Computed properties of SrCaFe2O6 (P4/mmm)

The starting structure is that of SrFeO3 (Pm-3m), with half of the Sr replaced by Ca in one ordered arrangement.

How was it computed?
VASP relaxed the cell in PBE, with PBE PAW potentials (O, Ca_sv, Fe, Sr_sv), a 520 eV cutoff, Gaussian smearing of 0.1 eV. A copy was also relaxed with the machine-learned potential SevenNet-l3i5.

Computing times, on virtual CPUs of a shared server
Method | k-points | One run
PBE (VASP) | 8×8×4 | 3.2 min on 4 CPUs
SevenNet-l3i5 | n/a | 1 s on 1 CPU
One run is the wall time to compute the 10-atom cell from scratch, at fixed geometry with those k-points, plus any analysis of its bands, orbitals and charges, which differs between methods.

A machine-learned potential finds that this structure, once disturbed, distorts and gains at least 11 meV per atom. PBE often misses the gap of magnetic compounds like this one. Bulk SrCaFe2O6 was computed with parallel spins. At its relaxed geometry under PBE, one antiparallel start ends about 245 meV per magnetic atom higher, and no other order was tried. The k-mesh alone can make changes of about 3% in the density of states, so its trend here is hardly resolved.

Where are the atoms?
The crystal is tetragonal (P4/mmm). Its primitive cell in extended XYZ format, in Å:
10
Lattice="0 0 3.8197 -3.8197 0 0 0 -7.6261 0" pbc="T T T"
O -1.91 0 1.91
O -1.91 -1.853 0
O 0 -1.853 1.91
O -1.91 -3.813 1.91
O -1.91 -5.773 0
O 0 -5.773 1.91
Ca 0 0 0
Fe -1.91 -1.88 1.91
Fe -1.91 -5.746 1.91
Sr 0 -3.813 0

What does the calculation predict?
Method | Formation energy (eV/atom) | Spin moment per atom (μB) | Volume per atom (Å³) | Bulk modulus (GPa)
PBE | −1.976 | 0.71 | 11.13 | n/a
SevenNet-l3i5 | n/a | n/a | 11.63 | 122

It has no band gap in PBE, and the states at the Fermi level are mainly Fe d and O p.

What is known of its stability?
At 0 K, SevenNet-l3i5 finds it unstable, with imaginary vibration at the zone centre (down to 62i cm⁻¹).